Relaxed structures: AgGaS2

Biaxial strain was applied to AgGaS2 in the (001) plane. Positive strain is tensile. The atoms and the rest of the lattice relaxed, so that the only stress is the imposed one.

AgGaS2 (I-42d), -2% biaxial strain in the (001) plane, relaxed in PBE (VASP):
{"group": "I-42d", "cell": {"a": 5.656, "c": 10.909}, "sites": [["Ag", "4a", 0, 0, 0], ["Ga", "4b", 0, 0, 0.5], ["S", "8d", 0.2155, 0.25, 0.625]]}

AgGaS2 (I-42d), -1% biaxial strain in the (001) plane, relaxed in PBE (VASP):
{"group": "I-42d", "cell": {"a": 5.714, "c": 10.763}, "sites": [["Ag", "4a", 0, 0, 0], ["Ga", "4b", 0, 0, 0.5], ["S", "8d", 0.2147, 0.25, 0.625]]}

AgGaS2 (I-42d), +1% biaxial strain in the (001) plane, relaxed in PBE (VASP):
{"group": "I-42d", "cell": {"a": 5.829, "c": 10.467}, "sites": [["Ag", "4a", 0, 0, 0], ["Ga", "4b", 0, 0, 0.5], ["S", "8d", 0.2131, 0.25, 0.625]]}

AgGaS2 (I-42d), +2% biaxial strain in the (001) plane, relaxed in PBE (VASP):
{"group": "I-42d", "cell": {"a": 5.887, "c": 10.316}, "sites": [["Ag", "4a", 0, 0, 0], ["Ga", "4b", 0, 0, 0.5], ["S", "8d", 0.2123, 0.25, 0.625]]}

AgGaS2 (I-42d), +2% biaxial strain in the (001) plane, other dimensions held, relaxed in PBE (VASP):
{"group": "I-42d", "cell": {"a": 5.887, "c": 10.615}, "sites": [["Ag", "4a", 0, 0, 0], ["Ga", "4b", 0, 0, 0.5], ["S", "8d", 0.2114, 0.25, 0.625]]}
